Relaxed structures: LiCl

Films of LiCl with (110) faces were cut to different thicknesses. Each has the bulk's composition, and bare surfaces. The in-plane lattice was held at the bulk's, and all atoms relaxed.

The (110) surface of LiCl (Fm-3m), 3.6 Å film, relaxed in PBE (VASP):
4
Lattice="3.6378 0 0 0 5.1446 0 0 0 14.821" pbc="T T F"
Cl 1.819 0 6.436
Li 1.819 2.572 6.988
Li 0 0 7.834
Cl 0 2.572 8.385

The (110) surface of LiCl (Fm-3m), 9.1 Å film, relaxed in PBE (VASP):
10
Lattice="3.6378 0 0 0 5.1446 0 0 0 20.2842" pbc="T T F"
Cl 1.819 0 6.482
Li 1.819 2.572 6.787
Li 0 0 8.149
Cl 0 2.572 8.309
Cl 1.819 0 10.142
Li 1.819 2.572 10.142
Cl 0 2.572 11.976
Li 0 0 12.135
Li 1.819 2.572 13.497
Cl 1.819 0 13.802

The (110) surface of LiCl (Fm-3m), 14.6 Å film, relaxed in PBE (VASP):
16
Lattice="3.6378 0 0 0 5.1446 0 0 0 25.7473" pbc="T T F"
Cl 1.819 0 6.453
Li 1.819 2.572 6.801
Li 0 0 8.071
Cl 0 2.572 8.302
Cl 1.819 0 10.132
Li 1.819 2.572 10.255
Li 0 0 11.873
Cl 0 2.572 11.968
Cl 1.819 0 13.779
Li 1.819 2.572 13.874
Li 0 0 15.492
Cl 0 2.572 15.616
Cl 1.819 0 17.445
Li 1.819 2.572 17.676
Li 0 0 18.947
Cl 0 2.572 19.294

The (110) surface of LiCl (Fm-3m), 20.0 Å film, relaxed in PBE (VASP):
22
Lattice="3.6378 0 0 0 5.1446 0 0 0 31.2104" pbc="T T F"
Cl 1.819 0 6.469
Li 1.819 2.572 6.809
Li 0 0 8.096
Cl 0 2.572 8.311
Cl 1.819 0 10.141
Li 1.819 2.572 10.245
Li 0 0 11.915
Cl 0 2.572 11.969
Cl 1.819 0 13.784
Li 1.819 2.572 13.807
Li 0 0 15.605
Cl 0 2.572 15.605
Cl 1.819 0 17.426
Li 1.819 2.572 17.404
Cl 0 2.572 19.242
Li 0 0 19.296
Li 1.819 2.572 20.966
Cl 1.819 0 21.069
Cl 0 2.572 22.899
Li 0 0 23.115
Li 1.819 2.572 24.401
Cl 1.819 0 24.741
